Relaxed structures: TiSi2C3

In TiSi2C3, one Ti atom in 9 was replaced by Ga, Zr or Hf. All runs used one cell of 54 atoms, in which the atoms and the lattice relaxed.

Ga substituting for Ti in TiSi2C3 (P3m1), 1 in 9, relaxed in r2SCAN:
{"group": "R3m", "cell": {"a": 9.412, "c": 23.683}, "sites": [["C", "3a", 0, 0, 0.2272], ["C", "3a", 0, 0, 0.561], ["C", "3a", 0, 0, 0.8941], ["C", "9b", 0.1109, 0.2217, 0.9997], ["C", "9b", 0.111, 0.5555, 0.9992], ["C", "9b", 0.1111, 0.2222, 0.6664], ["C", "9b", 0.2215, 0.4429, 0.1044], ["C", "9b", 0.222, 0.444, 0.772], ["C", "9b", 0.2221, 0.4443, 0.4383], ["C", "18c", 0.0001, 0.3339, 0.2277], ["Ga", "3a", 0, 0, 0.475], ["Si", "9b", 0.1106, 0.2212, 0.586], ["Si", "9b", 0.111, 0.222, 0.2521], ["Si", "9b", 0.111, 0.5555, 0.5858], ["Si", "9b", 0.2221, 0.4441, 0.6926], ["Si", "9b", 0.2221, 0.1111, 0.3593], ["Si", "9b", 0.2221, 0.4443, 0.3591], ["Ti", "3a", 0, 0, 0.1391], ["Ti", "3a", 0, 0, 0.8058], ["Ti", "18c", 0.0015, 0.3346, 0.1394]]}

Ga substituting for Ti in TiSi2C3 (P3m1), 1 in 9, relaxed in PBEsol:
{"group": "R3m", "cell": {"a": 9.387, "c": 23.647}, "sites": [["C", "3a", 0, 0, 0.2269], ["C", "3a", 0, 0, 0.5611], ["C", "3a", 0, 0, 0.8939], ["C", "9b", 0.1108, 0.2217, 0.9996], ["C", "9b", 0.1111, 0.5555, 0.9991], ["C", "9b", 0.1111, 0.2222, 0.6664], ["C", "9b", 0.2213, 0.4427, 0.1045], ["C", "9b", 0.222, 0.444, 0.7722], ["C", "9b", 0.2221, 0.4442, 0.4385], ["C", "18c", 0.0001, 0.334, 0.2276], ["Ga", "3a", 0, 0, 0.4754], ["Si", "9b", 0.1106, 0.2213, 0.5859], ["Si", "9b", 0.111, 0.2221, 0.2519], ["Si", "9b", 0.1111, 0.2222, 0.9189], ["Si", "9b", 0.2221, 0.4441, 0.6926], ["Si", "9b", 0.2221, 0.4442, 0.3591], ["Si", "9b", 0.2222, 0.4444, 0.0259], ["Ti", "3a", 0, 0, 0.1393], ["Ti", "3a", 0, 0, 0.806], ["Ti", "18c", 0.0012, 0.3343, 0.1396]]}

Zr substituting for Ti in TiSi2C3 (P3m1), 1 in 9, relaxed in r2SCAN:
{"group": "R3m", "cell": {"a": 9.463, "c": 23.707}, "sites": [["C", "3a", 0, 0, 0.1067], ["C", "3a", 0, 0, 0.4343], ["C", "3a", 0, 0, 0.7725], ["C", "9b", 0.0989, 0.5494, 0.2294], ["C", "9b", 0.1104, 0.5552, 0.8945], ["C", "9b", 0.1106, 0.2211, 0.8949], ["C", "9b", 0.2212, 0.1106, 0.0011], ["C", "9b", 0.2217, 0.4433, 0.9994], ["C", "9b", 0.2221, 0.111, 0.667], ["C", "18c", 0.0002, 0.3327, 0.439], ["Si", "9b", 0.1092, 0.5546, 0.3084], ["Si", "9b", 0.1107, 0.2213, 0.9744], ["Si", "9b", 0.1107, 0.5553, 0.974], ["Si", "9b", 0.2218, 0.4436, 0.0797], ["Si", "9b", 0.2218, 0.1109, 0.0817], ["Si", "9b", 0.2221, 0.4443, 0.4145], ["Ti", "3a", 0, 0, 0.1945], ["Ti", "3a", 0, 0, 0.8606], ["Ti", "18c", 0.0006, 0.3361, 0.5274], ["Zr", "3a", 0, 0, 0.526]]}

Zr substituting for Ti in TiSi2C3 (P3m1), 1 in 9, relaxed in PBEsol:
{"group": "R3m", "cell": {"a": 9.437, "c": 23.661}, "sites": [["C", "3a", 0, 0, 0.2274], ["C", "3a", 0, 0, 0.5656], ["C", "3a", 0, 0, 0.8932], ["C", "9b", 0.11, 0.555, 0.334], ["C", "9b", 0.1106, 0.2212, 0.9989], ["C", "9b", 0.111, 0.2221, 0.333], ["C", "9b", 0.216, 0.432, 0.1041], ["C", "9b", 0.221, 0.1105, 0.1053], ["C", "9b", 0.2219, 0.4437, 0.439], ["C", "18c", 0.0008, 0.3339, 0.2275], ["Si", "9b", 0.11, 0.555, 0.2534], ["Si", "9b", 0.1109, 0.2218, 0.9181], ["Si", "9b", 0.1109, 0.5555, 0.9187], ["Si", "9b", 0.2213, 0.1106, 0.0257], ["Si", "9b", 0.2213, 0.4426, 0.0248], ["Si", "9b", 0.222, 0.444, 0.3594], ["Ti", "3a", 0, 0, 0.1397], ["Ti", "3a", 0, 0, 0.8057], ["Ti", "18c", 0.0027, 0.3338, 0.8061], ["Zr", "3a", 0, 0, 0.474]]}

Hf substituting for Ti in TiSi2C3 (P3m1), 1 in 9, relaxed in r2SCAN:
{"group": "R3m", "cell": {"a": 9.461, "c": 23.684}, "sites": [["C", "3a", 0, 0, 0.2275], ["C", "3a", 0, 0, 0.5647], ["C", "3a", 0, 0, 0.8935], ["C", "9b", 0.1102, 0.5551, 0.3338], ["C", "9b", 0.1107, 0.2213, 0.9991], ["C", "9b", 0.111, 0.2221, 0.3331], ["C", "9b", 0.2169, 0.4338, 0.1043], ["C", "9b", 0.2213, 0.1106, 0.1051], ["C", "9b", 0.2219, 0.4438, 0.4388], ["C", "18c", 0.0006, 0.3338, 0.2276], ["Hf", "3a", 0, 0, 0.4736], ["Si", "9b", 0.1104, 0.5552, 0.2534], ["Si", "9b", 0.1109, 0.2219, 0.9184], ["Si", "9b", 0.111, 0.5555, 0.9189], ["Si", "9b", 0.2213, 0.4427, 0.0251], ["Si", "9b", 0.2215, 0.1107, 0.0256], ["Si", "9b", 0.222, 0.4441, 0.3593], ["Ti", "3a", 0, 0, 0.1394], ["Ti", "3a", 0, 0, 0.8056], ["Ti", "18c", 0.0025, 0.3338, 0.8059]]}

Hf substituting for Ti in TiSi2C3 (P3m1), 1 in 9, relaxed in PBEsol:
{"group": "R3m", "cell": {"a": 9.436, "c": 23.641}, "sites": [["C", "3a", 0, 0, 0.102], ["C", "3a", 0, 0, 0.4392], ["C", "3a", 0, 0, 0.7734], ["C", "9b", 0.1, 0.55, 0.8956], ["C", "9b", 0.1105, 0.5552, 0.561], ["C", "9b", 0.1106, 0.2212, 0.5613], ["C", "9b", 0.2213, 0.1106, 0.6676], ["C", "9b", 0.2218, 0.4436, 0.6662], ["C", "9b", 0.2221, 0.111, 0.3336], ["C", "18c", 0.0002, 0.3329, 0.1059], ["Hf", "3a", 0, 0, 0.1929], ["Si", "9b", 0.1094, 0.5547, 0.975], ["Si", "9b", 0.1107, 0.2214, 0.641], ["Si", "9b", 0.1108, 0.5554, 0.6407], ["Si", "9b", 0.2218, 0.4435, 0.7468], ["Si", "9b", 0.2219, 0.1109, 0.7485], ["Si", "9b", 0.2222, 0.4443, 0.0813], ["Ti", "3a", 0, 0, 0.527], ["Ti", "3a", 0, 0, 0.8609], ["Ti", "18c", 0.0004, 0.3358, 0.1939]]}
